InGaBAl3P6 (Cm)

This crystal was built from InGa2Al3As6 (Cm; itself made from GaAs by substitution) by replacing As by P, then replacing 50% of the Ga by B in an ordered pattern.

We optimised the atoms and lattice with plane-wave PBEsol in our DFT code, keeping the symmetry. We then ran the hybrid HSE06@PBE (GPAW) on the result. For comparison we relaxed it with the machine-learned potential PET-OMat-S.

Computing times, on virtual CPUs of a shared Intel Xeon (Granite Rapids) server
Method | k-points | One run
PBEsol (our DFT code) | 6×6×3 | not given
rSCAN (GPAW) | 6×6×3 | 15 min on 2 CPUs
HSE06@PBE (GPAW) | 3×3×2 | 2.4 min on 2 CPUs
PET-OMat-S | n/a | under 1 s on 1 CPU
One run is the wall time to compute the 12-atom cell from scratch, at fixed geometry with those k-points, plus any analysis of its bands, orbitals and charges, which differs between methods.

The formation energy's elemental references include orthorhombic P.

The crystal is monoclinic (Cm). Its primitive cell in POSCAR format:
InGaBAl3P6
1.0
0 -3.7753 0
-7.1159 1.8877 -0.0398
2.4521 0 -8.6786
Al B Ga P In
3 1 1 6 1
Direct
0.7862 0.5723 0.5441
0.0491 0.0983 0.5998
0.108 0.2159 0.2345
0.3859 0.7718 0.2754
0.4448 0.8896 0.9002
0.9653 0.9307 0.3342
0.2775 0.555 0.3841
0.652 0.3041 0.656
0.9317 0.8634 0.7431
0.3347 0.6694 0.0497
0.593 0.1861 0.081
0.7237 0.4474 0.946

At 0 K, PBEsol finds no imaginary vibration at the zone centre. Its PBEsol energy of mixing from InGa2Al3P6 and InB2Al3P6 in the Cm structure is +27 meV/atom.

Band gap (eV): PBEsol gives 0.42, HSE06@PBE gives 1.21
Formation energy (eV/atom): PBEsol gives −0.328, PET-OMat-S gives −0.356
Volume per atom (Å³): PBEsol gives 19.46, PET-OMat-S gives 19.98
Bulk modulus (GPa): PBEsol gives 88, PET-OMat-S gives 82
Harmonic-mean electron mass (m_e): PBEsol gives 0.267
Harmonic-mean hole mass (m_e): PBEsol gives 0.32

In PBEsol the gap is direct; the valence edge is mainly P p.